Relaxed structures: Sr2ZnPBi

Films of Sr2ZnPBi were cut with (100) or (110) faces. Each has the bulk's composition, and bare surfaces. Indices refer to the conventional cell of the ordered crystal (Cmc21). The in-plane lattice was held at the bulk's, and all atoms relaxed.

Sr2ZnPBi (Cmc21), relaxed in r2SCAN+rVV10:
{"group": "Cmc2_1", "cell": {"a": 4.425, "b": 16.338, "c": 7.943}, "sites": [["Bi", "4a", 0, 0.4187, 0.2909], ["P", "4a", 0, 0.1578, 0.2379], ["Sr", "4a", 0, 0.0305, 0.502], ["Sr", "4a", 0, 0.231, 0.8905], ["Zn", "4a", 0, 0.4066, 0.6627]]}

The (100) surface of Sr2ZnPBi (Cmc21), 8.8 Å film, relaxed in r2SCAN:
40
Lattice="7.9975 0 0 0 16.4589 0 0 0 19.5924" pbc="T T F"
Bi 2.29 1.222 6.358
Sr 4.051 7.995 6.448
Sr 0.052 8.464 6.448
Bi 6.289 15.237 6.358
Sr 7.757 3.788 6.649
P 1.886 5.904 6.555
P 5.884 10.555 6.555
Sr 3.758 12.671 6.649
Zn 5.035 1.137 6.918
Zn 1.037 15.322 6.918
Bi 6.212 6.372 8.362
Bi 2.213 10.087 8.362
Sr 3.34 3.957 8.499
Sr 7.339 12.502 8.499
Zn 1.007 6.211 8.658
Zn 5.005 10.248 8.658
P 5.87 2.459 8.787
P 1.871 14 8.787
Sr 7.885 0.432 9.143
Sr 3.886 16.027 9.143
Sr 3.886 7.797 10.45
Sr 7.885 8.662 10.45
P 1.871 5.77 10.805
P 5.87 10.689 10.805
Zn 5.005 2.018 10.934
Zn 1.007 14.441 10.934
Sr 7.339 4.272 11.094
Sr 3.34 12.186 11.094
Bi 2.213 1.858 11.23
Bi 6.212 14.601 11.23
Zn 1.037 7.093 12.674
Zn 5.035 9.366 12.674
Sr 3.758 4.442 12.943
Sr 7.757 12.017 12.943
P 5.884 2.326 13.038
P 1.886 14.133 13.038
Sr 0.052 0.235 13.144
Sr 4.051 16.224 13.144
Bi 6.289 7.008 13.235
Bi 2.29 9.451 13.235

The (100) surface of Sr2ZnPBi (Cmc21), 8.8 Å film, relaxed in PBEsol:
40
Lattice="7.8967 0 0 0 16.1836 0 0 0 19.5924" pbc="T T F"
Bi 2.262 1.197 6.377
Bi 6.21 14.987 6.377
Sr 4.013 7.856 6.457
Sr 0.065 8.328 6.457
P 1.867 5.803 6.554
P 5.816 10.381 6.554
Sr 7.647 3.748 6.674
Sr 3.698 12.436 6.674
Zn 4.987 1.16 6.954
Zn 1.039 15.024 6.954
Bi 6.135 6.285 8.39
Bi 2.186 9.899 8.39
Sr 3.258 3.873 8.522
Sr 7.207 12.31 8.522
Zn 1.017 6.16 8.665
Zn 4.965 10.024 8.665
P 5.798 2.479 8.803
P 1.85 13.704 8.803
Sr 7.776 0.449 9.128
Sr 3.827 15.735 9.128
Sr 3.827 7.643 10.464
Sr 7.776 8.54 10.464
P 1.85 5.612 10.79
P 5.798 10.571 10.79
Zn 4.965 1.932 10.928
Zn 1.017 14.252 10.928
Sr 7.207 4.219 11.071
Sr 3.258 11.965 11.071
Bi 2.186 1.807 11.203
Bi 6.135 14.377 11.203
Zn 1.039 6.932 12.638
Zn 4.987 9.252 12.638
Sr 3.698 4.344 12.918
Sr 7.647 11.839 12.918
P 5.816 2.289 13.038
P 1.867 13.894 13.038
Sr 0.065 0.236 13.135
Sr 4.013 15.948 13.135
Bi 6.21 6.895 13.216
Bi 2.262 9.288 13.216

The (100) surface of Sr2ZnPBi (Cmc21), 8.8 Å film, relaxed in r2SCAN+rVV10:
40
Lattice="7.943 0 0 0 16.3381 0 0 0 19.5924" pbc="T T F"
Bi 2.282 1.208 6.375
Sr 4.02 7.935 6.428
Sr 0.048 8.403 6.428
Bi 6.253 15.13 6.375
P 1.871 5.845 6.533
P 5.843 10.493 6.533
Sr 7.689 3.737 6.641
Sr 3.717 12.601 6.641
Zn 5.013 1.145 6.939
Zn 1.041 15.193 6.939
Bi 6.161 6.324 8.354
Bi 2.19 10.014 8.354
Sr 3.313 3.929 8.508
Sr 7.284 12.409 8.508
Zn 0.997 6.167 8.635
Zn 4.968 10.171 8.635
P 5.836 2.446 8.817
P 1.865 13.892 8.817
Sr 7.841 0.421 9.159
Sr 3.87 15.917 9.159
Sr 3.87 7.748 10.434
Sr 7.841 8.59 10.434
P 1.865 5.723 10.775
P 5.836 10.615 10.775
Zn 4.968 2.002 10.958
Zn 0.997 14.336 10.958
Sr 7.284 4.24 11.084
Sr 3.313 12.098 11.084
Bi 2.19 1.845 11.238
Bi 6.161 14.493 11.238
Zn 1.041 7.024 12.653
Zn 5.013 9.314 12.653
Sr 3.717 4.432 12.951
Sr 7.689 11.906 12.951
P 5.843 2.324 13.059
P 1.871 14.014 13.059
Sr 0.048 0.234 13.164
Bi 6.253 6.961 13.217
Bi 2.282 9.377 13.217
Sr 4.02 16.104 13.164

The (110) surface of Sr2ZnPBi (Cmc21), 8.5 Å film, relaxed in r2SCAN:
20
Lattice="7.9975 0 0 0 8.5234 0 0 0 21.2278" pbc="T T F"
Sr 3.792 7.987 6.474
P 2.013 5.982 7.298
Sr 7.375 4.936 7.55
Bi 2.316 1.908 7.922
Zn 5.074 2.079 8.419
Bi 6.412 8.081 8.409
Zn 1.371 7.742 8.677
Sr 3.092 4.758 9.724
P 5.894 3.706 9.916
Sr 7.991 1.732 10.376
Sr 3.993 0.61 10.852
P 1.895 7.159 11.312
Sr 7.091 6.107 11.504
Zn 5.369 3.123 12.55
Zn 1.076 0.263 12.808
Bi 2.414 2.784 12.819
Bi 6.315 0.433 13.305
Sr 3.376 5.929 13.677
P 6.012 4.883 13.93
Sr 7.791 2.878 14.754

The (110) surface of Sr2ZnPBi (Cmc21), 8.5 Å film, relaxed in PBEsol:
20
Lattice="7.8967 0 0 0 8.3849 0 0 0 21.2278" pbc="T T F"
Sr 3.743 7.85 6.51
P 1.991 5.853 7.32
Sr 7.291 4.779 7.593
Bi 2.253 1.888 7.931
Zn 5.012 2.039 8.403
Bi 6.343 7.925 8.42
Zn 1.372 7.593 8.738
Sr 3.055 4.687 9.746
P 5.809 3.631 9.956
Sr 7.891 1.681 10.398
Sr 3.943 0.623 10.83
P 1.86 7.058 11.272
Sr 7.004 6.001 11.482
Zn 5.321 3.095 12.49
Zn 1.063 0.265 12.824
Bi 2.395 2.763 12.808
Bi 6.201 0.416 13.296
Sr 3.343 5.91 13.635
P 5.939 4.835 13.908
Sr 7.692 2.838 14.718

The (110) surface of Sr2ZnPBi (Cmc21), 8.5 Å film, relaxed in r2SCAN+rVV10:
20
Lattice="7.943 0 0 0 8.4634 0 0 0 21.2278" pbc="T T F"
Sr 3.769 7.943 6.462
P 2.009 5.933 7.293
Sr 7.338 4.844 7.551
Bi 2.28 1.907 7.924
Zn 5.041 2.06 8.409
Bi 6.363 8.001 8.418
Zn 1.361 7.683 8.68
Sr 3.073 4.736 9.732
P 5.85 3.667 9.933
Sr 7.94 1.7 10.388
Sr 3.968 0.626 10.839
P 1.878 7.122 11.294
Sr 7.044 6.053 11.496
Zn 5.332 3.105 12.548
Zn 1.069 0.265 12.819
Bi 2.391 2.788 12.81
Bi 6.252 0.419 13.304
Sr 3.367 5.945 13.677
P 5.98 4.856 13.935
Sr 7.74 2.845 14.766
